Relaxed structures: LiHg3

In LiHg3, one Li atom in 6 was replaced by Ni, Zn or Ag. All runs used one cell of 24 atoms, in which the atoms and the lattice relaxed.

LiHg3 (P63/mmc), relaxed in LDA (VASP):
{"group": "P6_3/mmc", "cell": {"a": 6.151, "c": 4.717}, "sites": [["Hg", "6h", 0.1711, 0.3422, 0.75], ["Li", "2c", "1/3", "2/3", 0.25]]}

Ni substituting for Li in LiHg3 (P63/mmc), 1 in 6, relaxed in LDA (VASP):
{"group": "R32", "cell": {"a": 10.626, "c": 13.956}, "sites": [["Hg", "9d", 0, 0.1627, 0], ["Hg", "9e", 0, 0.4999, 0.5], ["Hg", "18f", 0.0009, 0.1607, 0.3387], ["Hg", "18f", 0.0036, 0.5095, 0.8349], ["Li", "6c", 0, 0, 0.1673], ["Li", "9d", 0, 0.671, 0], ["Ni", "3b", 0, 0, 0.5]]}

Zn substituting for Li in LiHg3 (P63/mmc), 1 in 6, relaxed in LDA (VASP):
{"group": "R32", "cell": {"a": 10.713, "c": 14.095}, "sites": [["Hg", "9d", 0, 0.1612, 0], ["Hg", "9e", 0, 0.501, 0.5], ["Hg", "18f", 0.0002, 0.1629, 0.6648], ["Hg", "18f", 0.0048, 0.5091, 0.8337], ["Li", "6c", 0, 0, 0.1681], ["Li", "9d", 0, 0.6694, 0], ["Zn", "3b", 0, 0, 0.5]]}

Ag substituting for Li in LiHg3 (P63/mmc), 1 in 6, relaxed in LDA (VASP):
{"group": "R32", "cell": {"a": 10.675, "c": 14.154}, "sites": [["Ag", "3b", 0, 0, 0.5], ["Hg", "9d", 0, 0.1624, 0], ["Hg", "9e", 0, 0.5035, 0.5], ["Hg", "18f", 0.0012, 0.1638, 0.3323], ["Hg", "18f", 0.002, 0.5066, 0.8328], ["Li", "6c", 0, 0, 0.1657], ["Li", "9d", 0, 0.6685, 0]]}
